Monoclinic Sr12Si3GeO4 from first principles

This crystal was derived from Sr3SiO (Pnma) by replacing 25% of the Si by Ge in an ordered pattern.

The geometry is from r2SCAN (VASP, 520 eV cutoff) under symmetry constraints. Single-point runs followed with the hybrid HSE06 (VASP). Values from PBEsol (VASP) follow a separate relaxation.

Computing times, on virtual CPUs of a shared Intel Xeon server
Method | k-points | One run
r2SCAN (VASP) | 3×2×3 | 4.3 min on 6 CPUs
PBEsol (VASP) | 3×2×3 | 3.7 min on 4 CPUs
HSE06 (VASP) | 2×1×2 | 2.7 min on 12 CPUs
One run is the wall time to compute the 20-atom cell from scratch, at fixed geometry with those k-points, plus any analysis of its bands, orbitals and charges, which differs between methods.

The crystal is monoclinic (Pm). Its primitive cell in fractional coordinates:
a, b, c = 7.156, 10.113, 7.133 Å; α, β, γ = 90°, 90°, 90°
O 0.0001 0.4999 0
O 0.5 0.4999 0.5
O 0.5 0.0001 0.5
O 0.0001 0.0001 0
Ge 0.4757 0.75 0.9947
Si 0.5246 0.25 0.0053
Si 0.0245 0.25 0.4948
Si 0.9756 0.75 0.5054
Sr 0.0097 0.75 0.0596
Sr 0.9902 0.25 0.9405
Sr 0.491 0.25 0.5597
Sr 0.5093 0.75 0.4403
Sr 0.2192 0.5307 0.7189
Sr 0.7806 0.469 0.2809
Sr 0.2804 0.4685 0.2193
Sr 0.7195 0.531 0.7808
Sr 0.7195 0.969 0.7808
Sr 0.2804 0.0315 0.2193
Sr 0.7806 0.031 0.2809
Sr 0.2192 0.9693 0.7189

Property | Method and value
Band gap (eV) | r2SCAN gives 0.60, HSE06 gives 0.84, PBEsol gives 0.28
Formation energy (eV/atom) | r2SCAN gives −1.528, PBEsol gives −1.411
Volume per atom (Å³) | r2SCAN gives 25.81, PBEsol gives 25.10
Harmonic-mean electron mass (m_e) | r2SCAN gives 0.188

In r2SCAN the gap is direct; the valence edge is mainly Si p and Ge p; the conduction edge is mainly Sr d.

At 0 K, the machine-learned potential MACE-MPA-0 finds no imaginary vibration in a supercell of 80 atoms.